Rb2TaCl6 (Fm-3m)

This crystal was modelled from Cs2ZrCl6 (Fm-3m) by replacing Cs by Rb, then replacing Zr by Mo, then replacing Mo by Ta.

How was it computed?
The DFT code relaxed the cell in PBE, with the DFT code's soft PAW datasets, plane waves to 420 eV, Gaussian smearing of 0.1 eV. A copy was also relaxed with the machine-learned potential PET-OMat-S and r2SCAN.

Computing times, on virtual CPUs of a shared Intel Xeon (Granite Rapids) server
Method | k-points | Work | Runs | Total CPU time
PBE | 6×6×6 | 4 cells of 9 atoms, relaxed, some with phonons and elastic constants | 55 | 43 min
r2SCAN | 6×6×6 | 4 cells of 9 atoms, relaxed, some with phonons and elastic constants | 47 | 1.8 h
PET-OMat-S | n/a | 4 cells of 9 atoms, relaxed, some with phonons and elastic constants | 64 | 1.9 min
This crystal was computed as one of a series. A total includes any relaxation, mostly from another method's geometry, and further runs for band edges, spin states, other properties or references, whose cells and meshes can differ.

The density of states is a broadened average over interpolated bands, and can be 20% or more from the value at the Fermi level itself.

Where are the atoms?
data_Rb2TaCl6
_symmetry_space_group_name_H-M 'Fm-3m'
_symmetry_Int_Tables_number 225
_cell_length_a 10.313
_cell_length_b 10.313
_cell_length_c 10.313
_cell_angle_alpha 90
_cell_angle_beta 90
_cell_angle_gamma 90
loop_
_atom_site_label
_atom_site_fract_x
_atom_site_fract_y
_atom_site_fract_z
Cl1 0 0 0.2347
Ta1 0 0 0
Rb1 0.25 0.25 0.25

What is known of its stability?
At 0 K, PBE finds no imaginary vibration at the zone centre.

What does the calculation predict?
Property | PBE | PET-OMat-S | r2SCAN
Formation energy (eV/atom) | −1.670 | −1.823 | −1.902
Volume per atom (Å³) | 30.47 | 30.44 | 28.28
Bulk modulus (GPa) | 10 | 12 | 15
Density of states at E_F (states/eV per atom) | 1.35 | n/a | 1.19
Shear modulus (GPa) | 5 | 6 | 8
Debye temperature from elasticity (K) | 129 | 136 | 159

It has no band gap in PBE, and the states at the Fermi level are mainly Ta d.

What has been measured?
The measured lattice constant a is 10.0686 Å at 298 K (Ishikawa et al., 2018), while PBE gives 10.313 Å. The measured volume per atom is 28.35 Å³ at 295 K (Ishikawa et al., 2018), while PBE gives 30.47 Å³.